Au2AgCu (Cmmm)

This crystal was derived from Au2AgZn (Cmmm) by replacing Zn by Cu.

How was it computed?
PBEsol: plane-wave DFT, gave the structure
HSE06: hybrid DFT, relaxed for itself

Computing times, on virtual CPUs of a shared AMD EPYC server
Method | k-points | One run
PBEsol | 8×8×12 | 32 s on 1 CPU
r2SCAN | 8×8×12 | 50 s on 1 CPU
HSE06 | 7×7×10 | 41 s on 4 CPUs
HSE03+SOC | 7×7×10 | 90 s on 12 CPUs
One run is the wall time to compute the 4-atom cell from scratch, at fixed geometry with those k-points, plus any analysis of its bands, orbitals and charges, which differs between methods.

The plasma energy is the unscreened one, from the bands' slopes on the Fermi surface, which was sampled on a fine grid of its own, and not on the k-mesh. It is not the plasmon's energy, which is shifted by transitions between bands. Among metals that have been measured, Drude fits to optical data mostly come within 10% of such values for simple and noble metals. They are up to about 40% lower for transition metals and their compounds, and lower still for strongly correlated ones. The mean over directions is a root mean square. Spin-orbit coupling can matter with Au: in tests on metals with 5d elements, it lowered the plasma energy by 5% typically and 17% at most. The resistivity is only the part that phonons cause in a perfect, ordered crystal, by the Boltzmann equation with harmonic phonons and no thermal expansion. In tests, half of 74 compounds measured 1.1 to 2 times r2SCAN's value, or 1.2 to 2.1 times PBEsol's, in part from their defects. A quarter measured more, carbides often several times as much, and a few about a third less than was computed. Spin-orbit coupling is left out, and can matter with Au: in tests with Ta, W, Re, Ir and Pt, leaving it out put the resistivity 4 to 36% low. The mean over directions is the inverse of the mean conductivity, and is near a polycrystal's value. HSE06 tends to make a metal's bands too wide and its moments too large, so a GGA is often nearer to measurement.

Where are the atoms?
{"space_group": "Cmmm (No. 65)", "abc_angstrom": [5.591, 7.837, 2.849], "angles": [90, 90, 90], "sites": [["Cu", "2b", 0, 0.5, 0], ["Ag", "2a", 0, 0, 0], ["Au", "4f", 0.25, 0.25, 0.5]]}

What is known of its stability?
At 0 K, PBEsol finds no imaginary vibration in a supercell of 144 atoms.

What does the calculation predict?
Method | Formation energy (eV/atom) | Volume per atom (Å³) | Resistivity from phonons at 300 K (mean over directions), in μΩ cm | Drude plasma energy (mean over directions), in eV
PBEsol | −0.013 | 15.60 | 3.09 | 8.02
HSE06 | −0.037 | 16.30 | n/a | n/a

It has no band gap in PBEsol. It has none in HSE06 or HSE03+SOC either.